Magnetic moments of Cr3Fe2PdO8 (C2/m)

The starting structure is that of FeCr2O4 (C2/m), with the Cr on one of its sites replaced by Pd.

VASP relaxed the atoms and the lattice in PBE+U, with PBE PAW potentials (O, Cr_pv, Fe_pv, Pd), a 520 eV cutoff, Gaussian smearing of 0.05 eV, U = 3.7 eV on Cr d, U = 5.3 eV on Fe d and 5×5×5 k-points along the computed cell's own vectors. r2SCAN was run once at that geometry, with no U, from the same starting spins. Its potential for Cr has the 3p shell in the core. The spins are collinear and spin–orbit coupling is left out, so no moment has an orbital part. An atom's moment is the part within a sphere round it, so the atoms' moments needn't add up to the cell's. In a test, such moments on V to Ni lay typically 0.2 to 0.4 μB from measured ordered moments. In a test, a search of spin orders like the one below ended with antiparallel spins for three in four known antiferromagnets, and with parallel ones for seven in eight ferromagnets.

Computing times, on virtual CPUs of a shared Intel Xeon server
Method | k-points | Work | Runs | Total CPU time
PBE+U (VASP) | 5×5×5 | 1 cell of 14 atoms, relaxed | 7 | 5.7 h
r2SCAN (VASP) | 5×5×5 | 1 cell of 14 atoms, fixed geometry | 1 | 39 min
A total includes any relaxation, mostly from another method's geometry, and further runs for band edges, spin states, other properties or references, whose cells and meshes can differ.

In a metal, r2SCAN tends to overstate moments. The PBE+U formation energy is against the pure elements, each relaxed by the same method but with no U on Cr or Fe. It includes the fitted corrections of Wang et al. (2021) that the Materials Project uses: −0.687 eV for each O, −1.999 eV for each Cr and −2.256 eV for each Fe. In a test on known compounds, such values lay typically 0.05 eV per atom from measured enthalpies, and over 0.18 in one case of ten. It doesn't show whether the crystal is stable against other compounds.

The crystal is monoclinic, C2/m (No. 12), with a = 10.391 Å, b = 6.154 Å, c = 6.221 Å, β = 126.6°. These and the sites are of the conventional cell, and the computed one has 14 atoms.

Element | Site | Position | Spin moment in PBE+U (μB) | Spin moment in r2SCAN (μB)
O | 4i | 0.2562, 0, 0.2237 | −0.01 | 0.03
O | 8j | 0.4913, 0.2283, 0.2251 | −0.08 | −0.02
O | 4i | 0.7439, 0, 0.2118 | −0.02 | 0.04
Cr | 2b | 0, 1/2, 0 | 3.00 | 2.95
Cr | 4e | 1/4, 1/4, 0 | 3.00 | 2.95
Fe | 4i | 0.1254, 0, 0.3753 | 3.72 | 3.72
Pd | 2d | 0, 1/2, 1/2 | −0.48 | −0.83

Property | Method and value
Net spin moment of the 14-atom cell | PBE+U gives 16.00 μB, r2SCAN gives 15.99 μB
Formation energy | PBE+U gives −1.851 eV/atom
Volume | PBE+U gives 11.40 Å³ per atom

In PBE+U the state given has antiparallel spins that don't cancel, and no gap or one of under 0.1 eV. Its spins started with sizes of 4 μB on Cr and 5 μB on Fe. The crystal was first relaxed from a start with parallel spins, and two other patterns of signs were then tried at that geometry. The first state is the one given. The nearest other had antiparallel spins that cancel, and lay 3 meV per atom of Cr or Fe above it. So small a difference leaves the true order open. The relaxation kept the symmetry of the atoms and their starting spins. Any distortions of under 0.02 Å were then averaged out.